Relaxed structures: Al8As7Sb

In Al8As7Sb, one Al atom in 16 (site 2 of 4) was replaced by Zn, Ga or Sn. All runs used one cell of 32 atoms, in which the atoms and the lattice relaxed.

Al8As7Sb (C2), relaxed in r2SCAN+rVV10:
{"group": "C2", "cell": {"a": 12.798, "b": 5.725, "c": 11.449, "beta": 116.55}, "sites": [["Al", "4c", 0.1237, 0.6259, 0.185], ["Al", "4c", 0.1239, 0.129, 0.9372], ["Al", "4c", 0.1309, 0.6371, 0.6989], ["Al", "4c", 0.1309, 0.1078, 0.4338], ["As", "2a", 0, 0.376, 0], ["As", "4c", 0.0002, 0.8752, 0.7548], ["As", "4c", 0.2475, 0.3746, 0.3709], ["As", "4c", 0.2476, 0.8753, 0.1209], ["Sb", "2b", 0, 0.3741, 0.5]]}

Zn substituting for Al (site 2 of 4) in Al8As7Sb (C2), 1 in 16, relaxed in r2SCAN:
32
Lattice="-6.3919 2.8562 0.0027 6.416 8.6222 0.0057 -1.2847 -2.8797 -10.2795" pbc="T T T"
Al -3.26 3.473 -9.596
Al 3.111 6.352 -9.599
As 1.292 2.155 -8.957
As -5.106 -0.724 -8.947
Al -0.615 0.769 -8.229
Al -0.601 6.509 -8.235
As 3.832 5.029 -7.663
As -2.576 2.139 -7.647
Al -4.474 0.703 -7.026
Al 1.94 3.592 -7.043
As -6.388 2.131 -6.368
As 0.028 5.015 -6.378
Al -1.915 3.6 -5.776
Al 4.48 6.466 -5.764
As -3.828 5.012 -5.14
As 2.575 7.895 -5.12
Al 0.673 0.723 -4.481
Al 0.646 6.489 -4.489
As -1.278 2.139 -3.889
As -1.282 7.885 -3.886
Al -3.202 0.712 -3.22
Al -3.176 6.459 -3.249
As -5.101 2.139 -2.6
As 1.305 5.027 -2.619
Zn -0.634 9.393 -2.074
Al -0.651 3.652 -2.044
As -2.558 5.026 -1.32
As 3.826 7.896 -1.3
Al -4.368 3.472 -0.694
Al 2.02 6.369 -0.689
Sb 0.006 2.145 0.002
Sb -0.011 7.933 -0.018

Zn substituting for Al (site 2 of 4) in Al8As7Sb (C2), 1 in 16, relaxed in PBEsol:
32
Lattice="-6.3856 2.8575 0.0089 6.3985 8.6016 -0.001 -1.27 -2.8733 -10.2656" pbc="T T T"
Al -3.251 3.474 -9.578
Al 3.102 6.336 -9.596
As 1.299 2.148 -8.95
As -5.091 -0.719 -8.931
Al -0.607 0.77 -8.217
Al -0.605 6.496 -8.228
As 3.831 5.018 -7.659
As -2.567 2.137 -7.635
Al -4.464 0.705 -7.01
Al 1.941 3.583 -7.04
As -6.373 2.133 -6.352
As 0.032 5.004 -6.374
Al -1.909 3.597 -5.766
Al 4.473 6.451 -5.759
As -3.82 5.008 -5.131
As 2.571 7.879 -5.114
Al 0.677 0.723 -4.471
Al 0.642 6.478 -4.486
As -1.273 2.134 -3.883
As -1.276 7.878 -3.871
Al -3.196 0.717 -3.206
Al -3.175 6.455 -3.241
As -5.099 2.13 -2.591
As 1.304 5.018 -2.618
Zn -0.648 9.385 -2.068
Al -0.653 3.649 -2.04
As -2.559 5.023 -1.317
As 3.832 7.869 -1.31
Al -4.368 3.468 -0.689
Al 2.008 6.365 -0.687
Sb 0.003 2.141 0.002
Sb -0.018 7.92 -0.032

Zn substituting for Al (site 2 of 4) in Al8As7Sb (C2), 1 in 16, relaxed in r2SCAN+rVV10:
32
Lattice="-6.3735 2.848 0.0021 6.3983 8.5994 0.0058 -1.2821 -2.8716 -10.2536" pbc="T T T"
Al -3.251 3.463 -9.573
Al 3.102 6.334 -9.576
As -5.091 -0.722 -8.924
As 1.289 2.151 -8.934
Al -0.613 0.768 -8.208
Al -0.599 6.491 -8.214
As -2.569 2.135 -7.628
As 3.822 5.016 -7.643
Al -4.462 0.702 -7.008
Al 1.935 3.583 -7.025
As -6.369 2.125 -6.352
As 0.029 5.001 -6.361
Al -1.909 3.591 -5.761
Al 4.468 6.449 -5.75
As -3.818 4.999 -5.128
As 2.567 7.874 -5.107
Al 0.671 0.721 -4.469
Al 0.644 6.474 -4.477
As -1.275 2.132 -3.879
As -1.279 7.866 -3.875
Al -3.193 0.709 -3.212
Al -3.168 6.442 -3.242
As -5.09 2.131 -2.593
As 1.301 5.014 -2.613
Zn -0.632 9.367 -2.071
Al -0.65 3.642 -2.04
As -2.552 5.013 -1.318
As 3.817 7.873 -1.298
Al -4.354 3.46 -0.693
Al 2.015 6.35 -0.687
Sb 0.007 2.14 0.002
Sb -0.011 7.915 -0.022

Ga substituting for Al (site 2 of 4) in Al8As7Sb (C2), 1 in 16, relaxed in r2SCAN:
32
Lattice="-6.4139 2.8688 -0.0001 6.4143 8.6071 0.0011 -1.2834 -2.8699 -10.2648" pbc="T T T"
Al -3.305 3.489 -9.588
Al 3.113 6.355 -9.584
As 1.292 2.15 -8.94
As 1.295 7.887 -8.94
Al -0.626 0.786 -8.225
Al -0.625 6.528 -8.224
As -2.588 2.154 -7.651
As 3.825 5.022 -7.646
Al -4.487 0.723 -7.032
Al 1.927 3.591 -7.03
As -6.404 2.154 -6.374
As 0.008 5.023 -6.374
Al -1.938 3.609 -5.777
Al 4.478 6.48 -5.773
As -3.849 5.026 -5.131
As 2.566 7.896 -5.132
Al 0.652 0.738 -4.486
Al 0.654 6.479 -4.488
As -1.294 2.154 -3.891
As -1.291 7.893 -3.889
Al -3.21 0.719 -3.234
Al -3.209 6.462 -3.233
As -5.108 2.151 -2.615
As 1.305 5.02 -2.617
Al -0.659 3.655 -2.041
Ga -0.652 9.385 -2.028
As -2.578 5.017 -1.325
As 3.838 7.884 -1.324
Al -4.398 3.487 -0.68
Al 2.021 6.356 -0.684
Sb -0.001 2.146 0
Sb 0.003 7.884 0.002

Ga substituting for Al (site 2 of 4) in Al8As7Sb (C2), 1 in 16, relaxed in PBEsol:
32
Lattice="-6.4071 2.8658 -0.0001 6.4074 8.5983 0.0012 -1.2821 -2.8671 -10.2537" pbc="T T T"
Al -3.301 3.484 -9.579
Al 3.109 6.346 -9.575
As 1.292 2.148 -8.929
As 1.295 7.879 -8.93
Al -0.624 0.785 -8.215
Al -0.624 6.521 -8.215
As -2.584 2.153 -7.643
As 3.822 5.017 -7.637
Al -4.481 0.723 -7.025
Al 1.925 3.588 -7.022
As -6.396 2.151 -6.366
As 0.009 5.017 -6.366
Al -1.936 3.606 -5.771
Al 4.474 6.475 -5.767
As -3.845 5.02 -5.125
As 2.563 7.888 -5.127
Al 0.651 0.738 -4.48
Al 0.653 6.474 -4.482
As -1.294 2.151 -3.887
As -1.29 7.887 -3.883
Al -3.208 0.719 -3.23
Al -3.206 6.456 -3.23
As -5.106 2.147 -2.611
As 1.302 5.015 -2.614
Al -0.659 3.651 -2.04
Ga -0.653 9.375 -2.026
As -2.577 5.012 -1.325
As 3.835 7.874 -1.324
Al -4.393 3.482 -0.679
Al 2.019 6.347 -0.683
Sb -0.001 2.144 0
Sb 0.003 7.877 0.001

Ga substituting for Al (site 2 of 4) in Al8As7Sb (C2), 1 in 16, relaxed in r2SCAN+rVV10:
32
Lattice="-6.3976 2.8615 -0.0001 6.3979 8.5852 0.0011 -1.2802 -2.8626 -10.2387" pbc="T T T"
Al -3.297 3.479 -9.564
Al 3.105 6.337 -9.56
As 1.289 2.145 -8.917
As 1.292 7.867 -8.917
Al -0.624 0.784 -8.203
Al -0.624 6.512 -8.202
As -2.582 2.149 -7.632
As 3.816 5.01 -7.626
Al -4.475 0.722 -7.015
Al 1.921 3.582 -7.012
As -6.388 2.148 -6.357
As 0.008 5.01 -6.358
Al -1.934 3.6 -5.763
Al 4.467 6.464 -5.758
As -3.839 5.013 -5.117
As 2.559 7.876 -5.119
Al 0.65 0.736 -4.474
Al 0.652 6.464 -4.476
As -1.291 2.148 -3.881
As -1.288 7.874 -3.879
Al -3.202 0.717 -3.225
Al -3.201 6.446 -3.225
As -5.096 2.145 -2.608
As 1.301 5.008 -2.61
Al -0.658 3.646 -2.037
Ga -0.651 9.362 -2.024
As -2.572 5.004 -1.323
As 3.829 7.864 -1.321
Al -4.386 3.476 -0.678
Al 2.017 6.338 -0.683
Sb -0.001 2.141 0
Sb 0.003 7.865 0

Sn substituting for Al (site 2 of 4) in Al8As7Sb (C2), 1 in 16, relaxed in r2SCAN:
32
Lattice="-6.4599 2.8688 0.0211 6.4942 8.6833 0.0443 -1.2946 -2.9504 -10.2978" pbc="T T T"
Sb -1.291 -0.798 -10.274
Sb -1.272 4.965 -10.183
Al -3.338 3.457 -9.57
Al 3.145 6.397 -9.529
As -5.151 -0.749 -8.911
As 1.287 2.088 -8.932
Al -0.643 0.723 -8.215
Al -0.585 6.558 -8.195
As -2.601 2.115 -7.635
As 3.872 5.015 -7.649
Al 1.963 3.57 -7.06
Al -4.519 0.693 -7
As 0.051 5 -6.387
As -6.467 2.088 -6.331
Al -1.919 3.595 -5.776
Al 4.518 6.479 -5.776
As -3.859 4.999 -5.146
As 2.621 7.916 -5.064
Al 0.68 0.742 -4.529
Al 0.706 6.439 -4.493
As -1.331 7.735 -3.993
As -1.258 2.14 -3.885
Al -3.186 0.717 -3.244
Al -3.251 6.409 -3.218
As -4.949 2.277 -2.613
As 1.338 5.017 -2.59
Sn -0.656 9.512 -2.094
Al -0.653 3.661 -2.024
As -2.548 5.059 -1.279
As 3.72 8.035 -1.182
Al -4.368 3.554 -0.612
Al 2.008 6.364 -0.637

Sn substituting for Al (site 2 of 4) in Al8As7Sb (C2), 1 in 16, relaxed in PBEsol:
32
Lattice="-6.4471 2.8589 0.0082 6.4945 8.6828 0.0439 -1.3113 -2.9374 -10.2783" pbc="T T T"
Sb -1.304 -0.783 -10.261
Sb -1.269 4.959 -10.155
Al -3.345 3.455 -9.559
Al 3.147 6.397 -9.522
As -5.147 -0.75 -8.91
As 1.275 2.099 -8.911
Al -0.652 0.731 -8.202
Al -0.579 6.566 -8.182
As -2.605 2.12 -7.626
As 3.864 5.022 -7.633
Al -4.52 0.696 -7.004
Al 1.956 3.581 -7.046
As 0.046 5.007 -6.374
As -6.467 2.085 -6.337
Al -1.92 3.602 -5.774
Al 4.508 6.496 -5.771
As -3.858 5 -5.146
As 2.61 7.922 -5.066
Al 0.665 0.75 -4.528
Al 0.703 6.448 -4.488
As -1.337 7.75 -3.99
As -1.269 2.145 -3.886
Al -3.185 0.714 -3.254
Al -3.252 6.408 -3.22
As -4.963 2.268 -2.621
As 1.327 5.019 -2.589
Sn -0.635 9.483 -2.084
Al -0.657 3.659 -2.029
As -2.546 5.056 -1.288
As 3.735 8.023 -1.199
Al -4.357 3.544 -0.621
Al 2.025 6.348 -0.642

Sn substituting for Al (site 2 of 4) in Al8As7Sb (C2), 1 in 16, relaxed in r2SCAN+rVV10:
32
Lattice="-6.4403 2.8609 0.0219 6.4747 8.6597 0.0473 -1.2909 -2.9459 -10.2658" pbc="T T T"
Sb -1.287 -0.799 -10.241
Sb -1.269 4.954 -10.157
Al -3.328 3.446 -9.541
Al 3.137 6.375 -9.494
As -5.133 -0.75 -8.879
As 1.283 2.079 -8.902
Al -0.642 0.718 -8.187
Al -0.583 6.539 -8.169
As -2.592 2.109 -7.611
As 3.861 4.997 -7.62
Al -4.505 0.691 -6.976
Al 1.956 3.557 -7.037
As 0.05 4.983 -6.367
As -6.448 2.079 -6.307
Al -1.913 3.584 -5.757
Al 4.504 6.461 -5.755
As -3.848 4.982 -5.129
As 2.614 7.893 -5.043
Al 0.676 0.738 -4.512
Al 0.705 6.42 -4.478
As -1.327 7.711 -3.976
As -1.256 2.132 -3.872
Al -3.175 0.711 -3.232
Al -3.243 6.388 -3.205
As -4.935 2.268 -2.601
As 1.334 5.001 -2.581
Sn -0.656 9.49 -2.093
Al -0.651 3.651 -2.018
As -2.54 5.044 -1.273
As 3.711 8.011 -1.173
Al -4.354 3.542 -0.605
Al 2.002 6.344 -0.635
